Relaxed structures: Sb4Se3Te3

Sheets with different numbers of (100) layers were taken from layered Sb4Se3Te3, stacked as in the bulk. Indices refer to the conventional cell of the ordered crystal (Cm). On the hexagonal axes of the simpler crystal in which Se and Te aren't told apart, (100) is of the type {0001}. Each sheet stands free in vacuum, and its atoms and in-plane lattice relaxed.

Sb4Se3Te3 (Cm), relaxed in PBE+D3(BJ) (VASP):
{"group": "Cm", "cell": {"a": 19.493, "b": 4.148, "c": 7.185, "beta": 97.09}, "sites": [["Sb", "2a", 0.1025, 0.5, 0.206], ["Sb", "2a", 0.1049, 0, 0.6956], ["Sb", "2a", 0.3927, 0, 0.7971], ["Sb", "2a", 0.3957, 0.5, 0.2984], ["Se", "2a", 0.1819, 0, 0.3945], ["Se", "2a", 0.3158, 0.5, 0.6025], ["Se", "2a", 0.3167, 0, 0.1083], ["Te", "2a", 0.1943, 0.5, 0.8987], ["Te", "2a", 0.4968, 0, 0.5009], ["Te", "2a", 0.4987, 0.5, 0.9981]]}

A sheet of Sb4Se3Te3 (Cm), 1 layer, relaxed in PBE+D3(BJ) (VASP):
10
Lattice="7.133 0 0 0 4.1197 0 0 0 20.3226" pbc="T T F"
Te 1.192 2.06 6.46
Se 4.758 0 6.734
Sb 2.422 0 8.208
Sb 5.917 2.06 8.284
Te 0.009 0 10.28
Te 3.555 2.06 10.299
Sb 4.757 0 12.31
Sb 1.174 2.06 12.36
Se 2.371 0 13.835
Se 5.943 2.06 13.83

A sheet of Sb4Se3Te3 (Cm), 2 layers, relaxed in PBE+D3(BJ) (VASP):
20
Lattice="7.1553 0 0 0 4.1305 0 0 0 29.9922" pbc="T T F"
Te 1.191 2.065 6.43
Se 4.775 0 6.71
Sb 2.42 0 8.176
Sb 5.933 2.065 8.24
Te 0.017 0 10.244
Te 3.563 2.065 10.257
Sb 4.766 0 12.248
Sb 1.19 2.065 12.308
Se 2.407 0 13.8
Se 5.94 2.065 13.781
Te 7.152 0 16.199
Se 3.569 2.065 16.429
Sb 1.241 2.065 17.941
Sb 4.729 0 17.989
Te 2.372 0 20.022
Te 5.96 2.065 19.978
Sb 3.581 2.065 22.024
Sb 7.141 0 22.059
Se 4.769 0 23.53
Se 1.178 2.065 23.531
